Relaxed structures: MnO2

Biaxial strain was applied to MnO2 in the (001) plane. Positive strain is tensile. The atoms and the rest of the lattice relaxed, so that the only stress is the imposed one.

MnO2 (P42nm), -1.5% biaxial strain in the (001) plane, spin-polarized, relaxed in r2SCAN (VASP):
{"group": "P4_2nm", "cell": {"a": 4.326, "c": 2.895}, "sites": [["Mn", "2a", 0, 0, 0.0033], ["O", "4c", 0.1942, 0.1942, 0.4984]]}

MnO2 (P42nm), -1.5% biaxial strain in the (001) plane, spin-polarized, relaxed in PBE (Quantum ESPRESSO):
{"group": "P4_2nm", "cell": {"a": 4.373, "c": 2.902}, "sites": [["Mn", "2a", 0, 0, 0.0051], ["O", "4c", 0.1941, 0.1941, 0.4974]]}

MnO2 (P42nm), +1.5% biaxial strain in the (001) plane, spin-polarized, relaxed in r2SCAN (VASP):
{"group": "P4_2nm", "cell": {"a": 4.457, "c": 2.834}, "sites": [["Mn", "2a", 0, 0, 0.0028], ["O", "4c", 0.1952, 0.1952, 0.4986]]}

MnO2 (P42nm), +1.5% biaxial strain in the (001) plane, spin-polarized, relaxed in PBE (Quantum ESPRESSO):
{"group": "P4_2nm", "cell": {"a": 4.506, "c": 2.838}, "sites": [["Mn", "2a", 0, 0, 0.0042], ["O", "4c", 0.1948, 0.1948, 0.4979]]}

MnO2 (P42nm), +3% biaxial strain in the (001) plane, spin-polarized, relaxed in r2SCAN (VASP):
{"group": "P4_2nm", "cell": {"a": 4.523, "c": 2.807}, "sites": [["Mn", "2a", 0, 0, 0.0026], ["O", "4c", 0.1953, 0.1953, 0.4987]]}

MnO2 (P42nm), +3% biaxial strain in the (001) plane, spin-polarized, relaxed in PBE (Quantum ESPRESSO):
{"group": "P4_2nm", "cell": {"a": 4.573, "c": 2.809}, "sites": [["Mn", "2a", 0, 0, 0.0038], ["O", "4c", 0.1947, 0.1947, 0.4981]]}

MnO2 (P42nm), +3% biaxial strain in the (001) plane, other dimensions held, spin-polarized, relaxed in r2SCAN (VASP):
{"group": "P4_2nm", "cell": {"a": 4.523, "c": 2.863}, "sites": [["Mn", "2a", 0, 0, 0.0025], ["O", "4c", 0.1938, 0.1938, 0.4987]]}

MnO2 (P42nm), +3% biaxial strain in the (001) plane, other dimensions held, spin-polarized, relaxed in PBE (Quantum ESPRESSO):
{"group": "P4_2nm", "cell": {"a": 4.573, "c": 2.868}, "sites": [["Mn", "2a", 0, 0, 0.0037], ["O", "4c", 0.193, 0.193, 0.4981]]}
